Relaxed structures from a DFT study of Ru on Mo's site in MoTe2 (P63/mmc)

They can include metastable forms and reference structures, such as a clean host or a free molecule. Learned potentials proposed many of the starting structures, and made any amorphous part.

A periodic cell (Mo17RuTe36, charge -2), relaxed in r2SCAN+rVV10:
54
Lattice="10.6266 0 0 5.3133 9.2029 0 0 0 14.1809" pbc="T T T"
Te 12.394 7.208 1.606
Te 1.861 0.957 1.659
Te 5.34 0.995 1.73
Te 7.037 4.138 1.694
Te 3.479 4.08 1.826
Te 5.309 7.168 1.769
Te 8.881 7.172 1.752
Te 8.908 1.101 1.917
Te 10.631 3.981 1.941
Ru 10.924 1.804 3.544
Mo 3.53 1.917 3.542
Mo 6.944 2.172 3.542
Mo 5.322 5.112 3.544
Mo 8.714 5.161 3.543
Mo 12.396 5.367 3.542
Mo 10.721 8.145 3.541
Mo 14.073 8.085 3.544
Mo 7.109 8.223 3.541
Te 10.636 3.982 5.142
Te 8.908 1.104 5.168
Te 3.478 4.082 5.261
Te 5.309 7.169 5.322
Te 8.883 7.175 5.329
Te 1.865 0.955 5.428
Te 5.341 0.995 5.354
Te 7.041 4.137 5.391
Te 12.401 7.211 5.478
Te 3.538 2.051 8.844
Te 7.076 2.053 8.835
Te 10.624 2.051 8.825
Te 5.302 5.119 8.824
Te 8.844 5.112 8.84
Te 12.385 5.113 8.827
Te 7.075 8.175 8.835
Te 10.621 8.186 8.833
Te 14.164 8.189 8.836
Mo 1.765 1.023 10.629
Mo 5.323 1.029 10.635
Mo 8.859 1.046 10.629
Mo 3.538 4.113 10.632
Mo 7.071 4.098 10.633
Mo 10.627 4.093 10.633
Mo 5.315 7.158 10.633
Mo 8.855 7.165 10.632
Mo 12.393 7.155 10.629
Te 10.624 2.047 12.429
Te 3.537 2.052 12.42
Te 7.085 2.053 12.433
Te 5.302 5.12 12.439
Te 8.846 5.114 12.427
Te 12.386 5.117 12.434
Te 7.08 8.181 12.429
Te 10.625 8.181 12.429
Te 14.161 8.192 12.422

A periodic cell (Mo17RuTe36), relaxed in r2SCAN+rVV10:
54
Lattice="10.6266 0 0 5.3133 9.2029 0 0 0 14.1809" pbc="T T T"
Te 5.312 1.054 1.741
Te 10.639 4.184 1.683
Te 5.313 7.085 1.698
Te 8.879 7.171 1.726
Te 12.377 7.184 1.731
Te 3.524 4.089 1.766
Te 7.123 4.101 1.77
Te 1.64 1.011 1.899
Te 8.985 1.014 1.893
Mo 3.542 2.051 3.545
Mo 7.078 2.058 3.545
Ru 10.62 2.384 3.546
Mo 5.31 5.104 3.545
Mo 8.937 5.141 3.545
Mo 12.339 5.134 3.545
Mo 7.054 7.996 3.542
Mo 14.197 8.007 3.543
Mo 10.614 8.223 3.544
Te 1.64 1.009 5.192
Te 8.984 1.012 5.197
Te 5.312 1.054 5.348
Te 3.525 4.09 5.324
Te 7.123 4.101 5.321
Te 10.64 4.187 5.408
Te 5.313 7.085 5.388
Te 8.877 7.173 5.362
Te 12.38 7.186 5.357
Te 3.536 2.035 8.832
Te 7.086 2.035 8.832
Te 10.625 2.039 8.835
Te 5.312 5.097 8.837
Te 8.852 5.108 8.838
Te 12.398 5.108 8.837
Te 7.082 8.175 8.837
Te 10.625 8.18 8.839
Te 14.171 8.174 8.837
Mo 1.773 1.022 10.63
Mo 5.317 1.026 10.629
Mo 8.861 1.022 10.63
Mo 3.545 4.083 10.629
Mo 7.09 4.082 10.629
Mo 10.63 4.088 10.628
Mo 5.318 7.15 10.629
Mo 8.859 7.159 10.63
Mo 12.403 7.16 10.629
Te 3.538 2.037 12.426
Te 7.085 2.036 12.427
Te 10.625 2.04 12.424
Te 5.312 5.098 12.421
Te 8.853 5.106 12.42
Te 12.398 5.107 12.42
Te 7.081 8.174 12.423
Te 10.627 8.179 12.422
Te 14.17 8.172 12.422

A periodic cell (Mo17RuTe36, atomic moments summing to 1.8 μB), relaxed in r2SCAN+rVV10:
54
Lattice="10.6266 0 0 5.3133 9.2029 0 0 0 14.1809" pbc="T T T"
Te 5.323 1.018 1.684
Te 10.625 4.144 1.715
Te 5.319 7.136 1.706
Te 8.877 7.164 1.735
Te 3.551 4.082 1.762
Te 7.091 4.095 1.755
Te 12.383 7.163 1.75
Te 8.908 1.042 1.852
Te 1.711 1.052 1.868
Mo 3.635 2.018 3.542
Mo 7.006 2.04 3.543
Ru 10.605 2.234 3.541
Mo 5.321 5.128 3.542
Mo 8.872 5.123 3.543
Mo 12.377 5.105 3.543
Mo 7.071 8.074 3.542
Mo 14.197 8.079 3.542
Mo 10.616 8.228 3.543
Te 8.908 1.041 5.234
Te 1.71 1.051 5.217
Te 3.551 4.082 5.323
Te 7.092 4.095 5.33
Te 12.383 7.163 5.335
Te 5.321 1.016 5.402
Te 10.625 4.141 5.368
Te 5.319 7.135 5.378
Te 8.876 7.163 5.351
Te 3.539 2.039 8.837
Te 7.085 2.039 8.837
Te 10.625 2.042 8.837
Te 5.312 5.105 8.838
Te 8.854 5.109 8.839
Te 12.399 5.109 8.839
Te 7.082 8.179 8.838
Te 10.626 8.178 8.841
Te 14.169 8.178 8.838
Mo 1.772 1.025 10.632
Mo 5.317 1.026 10.632
Mo 8.862 1.024 10.632
Mo 3.547 4.088 10.632
Mo 7.089 4.089 10.631
Mo 10.631 4.091 10.631
Mo 5.318 7.157 10.631
Mo 8.859 7.16 10.632
Mo 12.404 7.159 10.631
Te 3.538 2.039 12.427
Te 7.085 2.04 12.426
Te 10.625 2.042 12.426
Te 5.313 5.105 12.425
Te 8.853 5.108 12.423
Te 12.398 5.108 12.424
Te 7.082 8.178 12.425
Te 10.626 8.176 12.423
Te 14.169 8.176 12.425

A periodic cell (Mo17RuTe36, charge +2), relaxed in r2SCAN+rVV10:
54
Lattice="10.6266 0 0 5.3133 9.2029 0 0 0 14.1809" pbc="T T T"
Te 3.55 4.099 1.726
Te 7.082 4.102 1.724
Te 5.322 7.149 1.73
Te 8.864 7.167 1.712
Te 12.403 7.164 1.741
Te 1.743 1.03 1.78
Te 5.317 1.029 1.755
Te 8.892 1.042 1.772
Te 10.621 4.074 1.791
Ru 10.624 2.041 3.541
Mo 3.527 2.067 3.541
Mo 7.101 2.068 3.542
Mo 5.311 5.101 3.541
Mo 8.82 5.134 3.542
Mo 12.418 5.107 3.542
Mo 7.087 8.151 3.541
Mo 10.619 8.168 3.54
Mo 14.185 8.175 3.542
Te 1.746 1.029 5.302
Te 5.318 1.028 5.327
Te 8.889 1.041 5.312
Te 10.62 4.072 5.292
Te 12.402 7.162 5.342
Te 3.551 4.098 5.356
Te 7.084 4.101 5.358
Te 5.323 7.147 5.351
Te 8.864 7.166 5.37
Te 3.539 2.041 8.84
Te 7.084 2.042 8.84
Te 10.626 2.044 8.845
Te 5.312 5.112 8.846
Te 8.855 5.112 8.84
Te 12.395 5.112 8.84
Te 7.083 8.182 8.842
Te 10.626 8.179 8.844
Te 14.168 8.181 8.841
Mo 1.776 1.027 10.635
Mo 5.318 1.028 10.632
Mo 8.859 1.026 10.634
Mo 3.543 4.093 10.632
Mo 7.092 4.092 10.631
Mo 10.63 4.096 10.631
Mo 5.317 7.166 10.633
Mo 8.858 7.162 10.633
Mo 12.404 7.162 10.633
Te 3.541 2.044 12.425
Te 7.083 2.044 12.425
Te 10.625 2.046 12.423
Te 5.312 5.11 12.418
Te 8.855 5.111 12.424
Te 12.395 5.112 12.424
Te 7.083 8.18 12.425
Te 10.625 8.181 12.422
Te 14.167 8.181 12.426

A periodic cell (Mo17RuTe36, charge -1, atomic moments summing to 0.9 μB), relaxed in r2SCAN+rVV10:
54
Lattice="10.6266 0 0 5.3133 9.2029 0 0 0 14.1809" pbc="T T T"
Te 5.32 1.027 1.679
Te 10.632 4.201 1.668
Te 5.319 7.094 1.694
Te 8.876 7.173 1.734
Te 12.38 7.182 1.743
Te 3.53 4.074 1.777
Te 7.11 4.089 1.776
Te 1.655 1.039 1.914
Te 8.97 1.033 1.908
Mo 3.63 2.006 3.542
Mo 7.002 2.025 3.544
Ru 10.614 2.397 3.542
Mo 5.312 5.117 3.543
Mo 8.924 5.139 3.543
Mo 12.341 5.129 3.543
Mo 7.054 8.007 3.542
Mo 14.209 8.01 3.542
Mo 10.611 8.246 3.543
Te 1.654 1.038 5.172
Te 8.97 1.032 5.178
Te 3.529 4.074 5.308
Te 7.112 4.09 5.309
Te 12.382 7.183 5.343
Te 5.316 1.025 5.407
Te 10.632 4.199 5.415
Te 5.318 7.093 5.392
Te 8.875 7.173 5.353
Te 3.537 2.035 8.834
Te 7.087 2.034 8.835
Te 10.625 2.041 8.833
Te 5.312 5.098 8.833
Te 8.853 5.107 8.838
Te 12.4 5.107 8.839
Te 7.08 8.175 8.837
Te 10.626 8.179 8.838
Te 14.173 8.175 8.836
Mo 1.769 1.023 10.631
Mo 5.314 1.025 10.632
Mo 8.866 1.022 10.632
Mo 3.549 4.083 10.631
Mo 7.087 4.084 10.63
Mo 10.63 4.087 10.632
Mo 5.317 7.148 10.631
Mo 8.859 7.16 10.631
Mo 12.404 7.161 10.63
Te 3.535 2.036 12.43
Te 7.087 2.036 12.429
Te 10.626 2.039 12.432
Te 5.313 5.097 12.43
Te 8.851 5.106 12.423
Te 12.399 5.107 12.422
Te 7.08 8.174 12.424
Te 10.627 8.176 12.426
Te 14.171 8.172 12.425

A periodic cell (Mo17RuTe36, charge +1, atomic moments summing to 1 μB), relaxed in r2SCAN+rVV10:
54
Lattice="10.6266 0 0 5.3133 9.2029 0 0 0 14.1809" pbc="T T T"
Te 5.314 1.045 1.741
Te 3.546 4.101 1.748
Te 7.1 4.11 1.743
Te 10.63 4.146 1.725
Te 5.316 7.132 1.705
Te 8.876 7.171 1.718
Te 12.386 7.176 1.733
Te 1.692 1.028 1.845
Te 8.93 1.033 1.836
Mo 3.547 2.065 3.542
Mo 7.075 2.074 3.542
Ru 10.618 2.242 3.54
Mo 5.317 5.124 3.541
Mo 8.881 5.137 3.542
Mo 12.378 5.124 3.542
Mo 7.073 8.066 3.541
Mo 14.19 8.083 3.541
Mo 10.618 8.203 3.542
Te 1.691 1.028 5.237
Te 8.931 1.033 5.246
Te 5.315 1.045 5.343
Te 3.546 4.101 5.335
Te 7.101 4.109 5.34
Te 12.388 7.176 5.35
Te 10.631 4.146 5.357
Te 5.317 7.131 5.377
Te 8.876 7.171 5.365
Te 3.538 2.046 8.838
Te 7.085 2.046 8.838
Te 10.625 2.047 8.842
Te 5.313 5.112 8.845
Te 8.854 5.116 8.842
Te 12.397 5.116 8.841
Te 7.083 8.185 8.841
Te 10.626 8.185 8.844
Te 14.168 8.184 8.841
Mo 1.775 1.031 10.634
Mo 5.318 1.034 10.632
Mo 8.859 1.031 10.634
Mo 3.545 4.095 10.633
Mo 7.091 4.094 10.633
Mo 10.631 4.098 10.632
Mo 5.318 7.166 10.633
Mo 8.859 7.167 10.634
Mo 12.404 7.166 10.633
Te 3.54 2.047 12.427
Te 7.084 2.046 12.428
Te 10.625 2.049 12.424
Te 5.312 5.112 12.422
Te 8.854 5.115 12.424
Te 12.397 5.115 12.424
Te 7.083 8.184 12.426
Te 10.626 8.186 12.422
Te 14.168 8.183 12.425

A periodic cell (Mo37RuTe76, charge -2), relaxed in r2SCAN+rVV10:
114
Lattice="-12.3977 -9.2029 0 -14.1688 6.1353 0 -7.0844 0 -14.1809" pbc="T T T"
Te -17.626 -8.225 -12.485
Te -23.054 -5.074 -12.451
Te -21.255 -2.012 -12.456
Te -17.742 -1.977 -12.511
Te -12.434 1.031 -12.461
Te -26.564 -5.108 -12.418
Te -15.995 -5.122 -12.384
Te -28.303 -2.047 -12.438
Te -24.788 -2.012 -12.405
Te -14.212 -2.03 -12.389
Te -10.659 -2.015 -12.441
Te -26.591 1.046 -12.436
Te -19.505 1.04 -12.406
Te -15.962 1.044 -12.427
Te -23.046 1.065 -12.417
Te -21.275 4.123 -12.435
Te -17.708 4.103 -12.411
Te -8.83 1.118 -12.291
Te -19.479 -5.202 -12.232
Ru -19.252 -7.385 -10.627
Mo -15.916 -7.238 -10.627
Mo -28.318 -4.07 -10.626
Mo -24.797 -4.075 -10.626
Mo -14.183 -4.106 -10.628
Mo -21.387 -3.989 -10.626
Mo -17.671 -3.866 -10.626
Mo -8.894 -1.056 -10.628
Mo -26.576 -0.989 -10.627
Mo -22.992 -0.977 -10.628
Mo -19.478 -1.038 -10.627
Mo -16.038 -0.988 -10.627
Mo -12.403 -0.979 -10.628
Mo -14.178 2.032 -10.627
Mo -24.837 2.084 -10.629
Mo -21.275 2.096 -10.628
Mo -17.719 2.061 -10.627
Mo -10.789 2.139 -10.627
Mo -19.499 5.122 -10.627
Te -19.48 -5.203 -9.02
Te -8.829 1.117 -8.965
Te -15.993 -5.121 -8.87
Te -14.211 -2.03 -8.866
Te -17.627 -8.224 -8.769
Te -23.054 -5.074 -8.801
Te -12.421 -5.087 -8.819
Te -28.304 -2.045 -8.815
Te -24.788 -2.01 -8.849
Te -21.257 -2.01 -8.798
Te -10.659 -2.016 -8.818
Te -19.507 1.04 -8.849
Te -15.962 1.043 -8.828
Te -12.434 1.029 -8.793
Te -23.046 1.066 -8.84
Te -21.276 4.123 -8.821
Te -17.709 4.103 -8.841
Te -14.167 4.094 -8.835
Te -17.742 -1.977 -8.743
Te -19.479 -7.159 -5.339
Te -15.934 -7.155 -5.331
Te -12.394 -7.159 -5.336
Te -24.798 -4.088 -5.335
Te -21.248 -4.091 -5.342
Te -17.711 -4.093 -5.343
Te -14.17 -4.089 -5.341
Te -10.627 -4.089 -5.334
Te -23.025 -1.021 -5.332
Te -19.483 -1.018 -5.336
Te -15.935 -1.021 -5.334
Te -12.397 -1.026 -5.333
Te -8.855 -1.02 -5.339
Te -5.31 -1.025 -5.335
Te -21.256 2.044 -5.335
Te -17.714 2.048 -5.331
Te -14.171 2.048 -5.335
Te -10.623 2.043 -5.343
Te -15.941 5.112 -5.333
Mo -14.162 -8.18 -3.535
Mo -23.022 -5.115 -3.543
Mo -19.48 -5.113 -3.54
Mo -15.938 -5.106 -3.535
Mo -12.4 -5.113 -3.538
Mo -8.856 -5.111 -3.534
Mo -14.167 -2.052 -3.534
Mo -24.794 -2.045 -3.533
Mo -21.251 -2.047 -3.538
Mo -17.712 -2.046 -3.542
Mo -10.623 -2.045 -3.534
Mo -7.084 -2.046 -3.538
Mo -19.484 1.024 -3.533
Mo -15.939 1.025 -3.536
Mo -12.397 1.027 -3.541
Mo -8.854 1.025 -3.539
Mo -5.312 1.019 -3.537
Mo -17.711 4.093 -3.531
Mo -14.17 4.09 -3.534
Te -15.938 -7.156 -1.739
Te -12.394 -7.156 -1.734
Te -24.79 -4.094 -1.74
Te -21.253 -4.093 -1.742
Te -17.714 -4.087 -1.738
Te -14.164 -4.094 -1.732
Te -10.631 -4.092 -1.733
Te -7.087 -4.088 -1.732
Te -23.02 -1.023 -1.736
Te -19.48 -1.024 -1.739
Te -15.942 -1.023 -1.74
Te -12.398 -1.019 -1.74
Te -8.852 -1.02 -1.74
Te -5.316 -1.024 -1.735
Te -17.712 2.046 -1.736
Te -14.168 2.045 -1.737
Te -10.626 2.046 -1.74
Te -7.082 2.047 -1.74
Te -15.938 5.117 -1.731

A periodic cell (Mo37RuTe76), relaxed in r2SCAN+rVV10:
114
Lattice="-12.3977 -9.2029 0 -14.1688 6.1353 0 -7.0844 0 -14.1809" pbc="T T T"
Te -19.481 -5.019 -12.485
Te -10.63 -2.074 -12.46
Te -21.249 4.01 -12.461
Te -17.695 4.064 -12.461
Te -26.561 -5.121 -12.412
Te -23.007 -5.117 -12.432
Te -15.952 -5.121 -12.432
Te -28.375 -2.06 -12.44
Te -24.816 -2.055 -12.435
Te -14.144 -2.052 -12.424
Te -21.262 -2.022 -12.43
Te -17.69 -2.027 -12.43
Te -26.587 0.999 -12.427
Te -23.044 1.007 -12.423
Te -19.459 1.014 -12.426
Te -15.908 1.016 -12.433
Te -12.35 1.014 -12.44
Te -17.835 -8.201 -12.299
Te -8.725 1.001 -12.297
Mo -15.946 -7.154 -10.632
Ru -19.478 -6.83 -10.632
Mo -28.363 -4.095 -10.632
Mo -24.776 -4.088 -10.634
Mo -21.219 -4.077 -10.634
Mo -17.739 -4.082 -10.633
Mo -14.18 -4.099 -10.632
Mo -8.835 -1.202 -10.632
Mo -26.598 -1.052 -10.633
Mo -23.05 -1.036 -10.634
Mo -19.471 -1.023 -10.634
Mo -15.91 -1.024 -10.633
Mo -12.358 -1.025 -10.633
Mo -24.829 2.037 -10.632
Mo -21.248 2.011 -10.633
Mo -17.669 2.044 -10.633
Mo -14.131 2.021 -10.633
Mo -10.612 2.054 -10.633
Mo -19.49 4.934 -10.633
Te -17.834 -8.202 -8.965
Te -8.724 1.003 -8.967
Te -14.162 4.083 -8.854
Te -23.007 -5.116 -8.834
Te -15.953 -5.12 -8.832
Te -12.416 -5.137 -8.838
Te -19.481 -5.018 -8.781
Te -28.376 -2.061 -8.824
Te -24.816 -2.055 -8.832
Te -14.145 -2.05 -8.842
Te -10.631 -2.075 -8.806
Te -21.261 -2.022 -8.838
Te -17.691 -2.027 -8.838
Te -23.043 1.005 -8.844
Te -19.459 1.012 -8.841
Te -15.907 1.016 -8.834
Te -12.349 1.014 -8.827
Te -21.248 4.009 -8.803
Te -17.696 4.064 -8.804
Te -19.48 -7.156 -5.339
Te -15.945 -7.158 -5.345
Te -12.4 -7.158 -5.343
Te -24.796 -4.092 -5.339
Te -21.255 -4.085 -5.336
Te -17.71 -4.087 -5.336
Te -14.17 -4.089 -5.341
Te -10.625 -4.092 -5.342
Te -23.026 -1.023 -5.339
Te -19.483 -1.022 -5.338
Te -15.941 -1.022 -5.341
Te -12.396 -1.022 -5.344
Te -8.852 -1.018 -5.342
Te -5.312 -1.018 -5.34
Te -21.255 2.039 -5.339
Te -17.712 2.044 -5.34
Te -14.167 2.047 -5.342
Te -10.619 2.045 -5.345
Te -15.939 5.112 -5.34
Mo -14.171 -8.178 -3.547
Mo -23.026 -5.114 -3.542
Mo -19.482 -5.112 -3.542
Mo -15.94 -5.114 -3.543
Mo -12.398 -5.112 -3.545
Mo -8.858 -5.116 -3.541
Mo -24.798 -2.045 -3.545
Mo -21.257 -2.042 -3.539
Mo -17.711 -2.043 -3.54
Mo -14.17 -2.042 -3.545
Mo -10.625 -2.044 -3.548
Mo -7.084 -2.046 -3.546
Mo -19.483 1.022 -3.542
Mo -15.939 1.022 -3.545
Mo -12.394 1.023 -3.548
Mo -8.853 1.025 -3.542
Mo -5.312 1.026 -3.54
Mo -17.711 4.091 -3.543
Mo -14.169 4.09 -3.541
Te -12.395 -1.021 -1.75
Te -15.935 -7.158 -1.742
Te -12.399 -7.157 -1.749
Te -24.796 -4.088 -1.745
Te -21.254 -4.09 -1.746
Te -17.709 -4.091 -1.745
Te -14.168 -4.087 -1.749
Te -10.626 -4.087 -1.749
Te -7.084 -4.091 -1.747
Te -23.033 -1.025 -1.74
Te -19.483 -1.021 -1.743
Te -15.939 -1.02 -1.745
Te -8.853 -1.023 -1.749
Te -5.314 -1.022 -1.747
Te -17.709 2.045 -1.747
Te -14.166 2.041 -1.748
Te -10.626 2.044 -1.747
Te -7.082 2.047 -1.743
Te -15.94 5.117 -1.746

A periodic cell (Mo37RuTe76, charge +2), relaxed in r2SCAN+rVV10:
114
Lattice="-12.3977 -9.2029 0 -14.1688 6.1353 0 -7.0844 0 -14.1809" pbc="T T T"
Te -17.733 -8.165 -12.396
Te -26.575 -5.103 -12.435
Te -23.036 -5.1 -12.445
Te -19.48 -5.133 -12.396
Te -15.924 -5.101 -12.448
Te -28.339 -2.037 -12.441
Te -24.803 -2.036 -12.435
Te -21.252 -2.041 -12.443
Te -17.706 -2.043 -12.442
Te -14.159 -2.036 -12.435
Te -10.62 -2.037 -12.44
Te -26.558 1.036 -12.437
Te -23.02 1.02 -12.438
Te -19.48 1.018 -12.433
Te -15.938 1.027 -12.431
Te -12.393 1.031 -12.437
Te -8.827 1.042 -12.4
Te -21.251 4.079 -12.446
Te -17.71 4.091 -12.441
Ru -19.482 -7.155 -10.635
Mo -15.939 -7.136 -10.636
Mo -28.348 -4.08 -10.636
Mo -24.797 -4.085 -10.637
Mo -21.266 -4.09 -10.636
Mo -17.691 -4.091 -10.636
Mo -14.165 -4.084 -10.636
Mo -26.574 -1.008 -10.638
Mo -23.022 -1.026 -10.637
Mo -19.479 -1.033 -10.636
Mo -15.936 -1.026 -10.635
Mo -12.384 -1.013 -10.635
Mo -8.839 -1.022 -10.635
Mo -21.251 2.046 -10.636
Mo -24.78 2.055 -10.637
Mo -17.714 2.052 -10.635
Mo -14.161 2.055 -10.635
Mo -10.617 2.065 -10.635
Mo -19.49 5.105 -10.635
Te -17.731 -8.165 -8.875
Te -19.479 -5.133 -8.876
Te -8.827 1.042 -8.87
Te -23.037 -5.098 -8.827
Te -15.924 -5.101 -8.824
Te -12.388 -5.1 -8.837
Te -28.338 -2.037 -8.833
Te -24.803 -2.036 -8.84
Te -21.253 -2.04 -8.831
Te -17.707 -2.042 -8.83
Te -14.16 -2.037 -8.836
Te -10.621 -2.039 -8.831
Te -23.02 1.019 -8.835
Te -19.479 1.016 -8.838
Te -15.937 1.027 -8.84
Te -12.392 1.03 -8.833
Te -21.25 4.079 -8.825
Te -17.709 4.092 -8.829
Te -14.175 4.099 -8.838
Te -19.482 -7.158 -5.334
Te -15.942 -7.158 -5.341
Te -12.398 -7.158 -5.346
Te -24.796 -4.091 -5.342
Te -21.251 -4.089 -5.341
Te -17.713 -4.091 -5.34
Te -14.17 -4.088 -5.342
Te -10.624 -4.089 -5.343
Te -23.024 -1.022 -5.342
Te -19.482 -1.021 -5.341
Te -15.94 -1.022 -5.341
Te -12.396 -1.023 -5.34
Te -8.854 -1.02 -5.338
Te -5.312 -1.02 -5.34
Te -21.254 2.045 -5.339
Te -17.711 2.046 -5.341
Te -14.168 2.046 -5.341
Te -10.623 2.042 -5.34
Te -15.941 5.111 -5.341
Mo -12.398 -5.112 -3.55
Mo -14.169 -8.179 -3.549
Mo -23.024 -5.113 -3.547
Mo -19.482 -5.113 -3.541
Mo -15.94 -5.112 -3.546
Mo -8.857 -5.114 -3.544
Mo -24.797 -2.045 -3.549
Mo -21.254 -2.044 -3.546
Mo -17.712 -2.044 -3.546
Mo -14.169 -2.044 -3.545
Mo -10.626 -2.045 -3.544
Mo -7.084 -2.044 -3.545
Mo -19.482 1.023 -3.545
Mo -15.94 1.023 -3.546
Mo -12.397 1.023 -3.545
Mo -8.854 1.024 -3.54
Mo -5.313 1.024 -3.541
Mo -17.712 4.091 -3.545
Mo -14.17 4.091 -3.545
Te -12.397 -7.157 -1.756
Te -24.794 -4.089 -1.751
Te -21.255 -4.089 -1.75
Te -14.165 -4.091 -1.751
Te -7.083 -4.091 -1.75
Te -14.168 2.045 -1.75
Te -15.936 -7.157 -1.749
Te -17.709 -4.089 -1.749
Te -10.628 -4.092 -1.749
Te -23.027 -1.025 -1.749
Te -19.482 -1.021 -1.75
Te -15.94 -1.022 -1.749
Te -12.397 -1.022 -1.75
Te -8.854 -1.024 -1.747
Te -5.313 -1.023 -1.747
Te -17.71 2.046 -1.75
Te -10.627 2.046 -1.748
Te -7.083 2.046 -1.743
Te -15.94 5.116 -1.749

A periodic cell (Mo37RuTe76, charge -1, atomic moments summing to 0.9 μB), relaxed in r2SCAN+rVV10:
114
Lattice="-12.3977 -9.2029 0 -14.1688 6.1353 0 -7.0844 0 -14.1809" pbc="T T T"
Te -19.487 -4.992 -12.499
Te -28.33 -2.067 -12.47
Te -10.641 -2.056 -12.458
Te -12.387 1.009 -12.465
Te -21.256 4.049 -12.462
Te -17.696 4.088 -12.461
Te -26.557 -5.117 -12.41
Te -23.01 -5.116 -12.429
Te -15.961 -5.122 -12.419
Te -24.8 -2.045 -12.437
Te -21.26 -2.008 -12.426
Te -17.7 -2.012 -12.431
Te -14.157 -2.047 -12.421
Te -26.589 1.006 -12.426
Te -23.046 1.03 -12.422
Te -19.468 1.042 -12.426
Te -15.922 1.029 -12.435
Te -17.82 -8.155 -12.277
Te -8.752 1.039 -12.283
Mo -15.849 -7.183 -10.635
Ru -19.496 -6.8 -10.635
Mo -28.353 -4.079 -10.635
Mo -24.775 -4.077 -10.636
Mo -21.229 -4.064 -10.636
Mo -17.752 -4.057 -10.636
Mo -14.18 -4.094 -10.634
Mo -8.848 -1.18 -10.634
Mo -26.584 -1.053 -10.635
Mo -23.041 -1.016 -10.635
Mo -19.473 -0.997 -10.636
Mo -15.925 -1.008 -10.635
Mo -12.374 -1.007 -10.634
Mo -21.253 2.044 -10.635
Mo -14.14 2.015 -10.635
Mo -10.696 2.04 -10.635
Mo -24.835 2.052 -10.634
Mo -17.674 2.066 -10.635
Mo -19.49 4.959 -10.635
Te -17.82 -8.155 -8.993
Te -8.751 1.039 -8.986
Te -15.963 -5.123 -8.851
Te -14.158 4.086 -8.862
Te -23.01 -5.115 -8.843
Te -12.419 -5.131 -8.842
Te -19.488 -4.992 -8.773
Te -28.33 -2.068 -8.801
Te -10.641 -2.056 -8.81
Te -24.8 -2.047 -8.834
Te -21.258 -2.01 -8.846
Te -17.7 -2.013 -8.842
Te -14.158 -2.046 -8.847
Te -23.044 1.028 -8.848
Te -19.467 1.039 -8.845
Te -15.921 1.029 -8.835
Te -12.388 1.01 -8.805
Te -21.254 4.048 -8.807
Te -17.696 4.089 -8.81
Te -19.48 -7.157 -5.343
Te -15.944 -7.159 -5.347
Te -12.398 -7.157 -5.343
Te -24.797 -4.092 -5.342
Te -21.257 -4.085 -5.339
Te -17.708 -4.088 -5.34
Te -14.17 -4.089 -5.343
Te -10.626 -4.092 -5.343
Te -23.025 -1.023 -5.341
Te -19.483 -1.022 -5.34
Te -15.94 -1.022 -5.342
Te -12.397 -1.024 -5.344
Te -8.853 -1.019 -5.346
Te -5.312 -1.018 -5.343
Te -21.254 2.04 -5.342
Te -17.712 2.045 -5.341
Te -14.168 2.049 -5.341
Te -10.62 2.045 -5.348
Te -15.938 5.111 -5.341
Mo -14.17 -8.179 -3.548
Mo -23.026 -5.113 -3.544
Mo -19.482 -5.111 -3.545
Mo -15.94 -5.115 -3.545
Mo -12.398 -5.111 -3.545
Mo -8.857 -5.116 -3.543
Mo -24.797 -2.045 -3.546
Mo -21.256 -2.042 -3.54
Mo -17.711 -2.044 -3.542
Mo -14.17 -2.044 -3.546
Mo -10.625 -2.044 -3.549
Mo -7.085 -2.047 -3.548
Mo -19.483 1.023 -3.543
Mo -15.94 1.023 -3.545
Mo -12.395 1.023 -3.549
Mo -8.853 1.024 -3.544
Mo -5.313 1.025 -3.541
Mo -17.711 4.092 -3.544
Mo -14.169 4.091 -3.54
Te -15.935 -7.158 -1.743
Te -12.398 -7.157 -1.747
Te -24.795 -4.088 -1.742
Te -21.253 -4.091 -1.747
Te -17.709 -4.092 -1.745
Te -14.169 -4.088 -1.748
Te -10.624 -4.087 -1.749
Te -7.085 -4.091 -1.746
Te -23.031 -1.025 -1.74
Te -19.481 -1.021 -1.745
Te -15.939 -1.021 -1.745
Te -12.395 -1.022 -1.75
Te -8.853 -1.023 -1.75
Te -5.315 -1.024 -1.748
Te -17.71 2.046 -1.747
Te -14.166 2.041 -1.747
Te -10.626 2.044 -1.749
Te -7.083 2.048 -1.745
Te -15.941 5.118 -1.744
